Mg3Be3NiO8 (C2/m)

Mg3Be3NiO8 was modelled from Mg6NiO8 (Fm-3m) by replacing 50% of the Mg by Be in an ordered pattern.

Our DFT code relaxed the cell in HSE06, with our DFT code's soft PAW datasets, plane waves to 420 eV, Gaussian smearing of 0.02 eV. A copy was also relaxed with r2SCAN (our DFT code) and the machine-learned potential MACE-MPA-0+D3(BJ).

Computing times, on virtual CPUs of a shared AMD EPYC server
Method | k-points | One run
HSE06 (our DFT code) | 5×5×5 | 71 s on 2 CPUs
r2SCAN (our DFT code) | 5×5×5 | 50 s on 1 CPU
SCAN (VASP) | 5×5×5 | not given
HSE12 (our DFT code) | 3×3×3 | 43 s on 1 CPU
MACE-MPA-0+D3(BJ) | n/a | 1 s on 1 CPU
One run is the wall time to compute the 15-atom cell from scratch, at fixed geometry with those k-points, plus any analysis of its bands, orbitals and charges, which differs between methods. Semilocal runs correct the energies, forces and stresses of HSE12 (our DFT code) for a coarse k-mesh, and a single run's time leaves them out.

A machine-learned potential finds that this structure, once disturbed, distorts and gains at least 103 meV per atom. The properties listed below are for a state with no moment on Ni.

{"space_group": "C2/m (No. 12)", "abc_angstrom": [7.835, 7.947, 5.471], "angles": [90, 134.23, 90], "sites": [["O", "4h", 0, 0.2462, 0.5], ["O", "4i", 0.7759, 0, 0.0237], ["O", "4i", 0.2206, 0, 0.4686], ["O", "4g", 0, 0.232, 0], ["Mg", "4f", 0.25, 0.25, 0.5], ["Be", "4e", 0.25, 0.25, 0], ["Be", "2c", 0, 0, 0.5], ["Mg", "2d", 0, 0.5, 0.5], ["Ni", "2a", 0, 0, 0]]}

Method | Band gap (eV) | Formation energy (eV/atom) | Volume per atom (Å³) | Harmonic-mean hole mass (m_e)
HSE06 | 3.32 | −2.104 | 8.14 | n/a
r2SCAN | 1.91 | −2.256 | 8.19 | 1.17
MACE-MPA-0+D3(BJ) | n/a | n/a | 8.35 | n/a

In HSE06 the gap is indirect. AK13 in the program VASP disagrees on the harmonic-mean hole mass, giving 1.58 m_e. The hybrid HSE12 in our DFT code disagrees on the harmonic-mean hole mass, giving 1.49 m_e.

At 0 K, HSE06 finds a vibration that is very soft or unstable.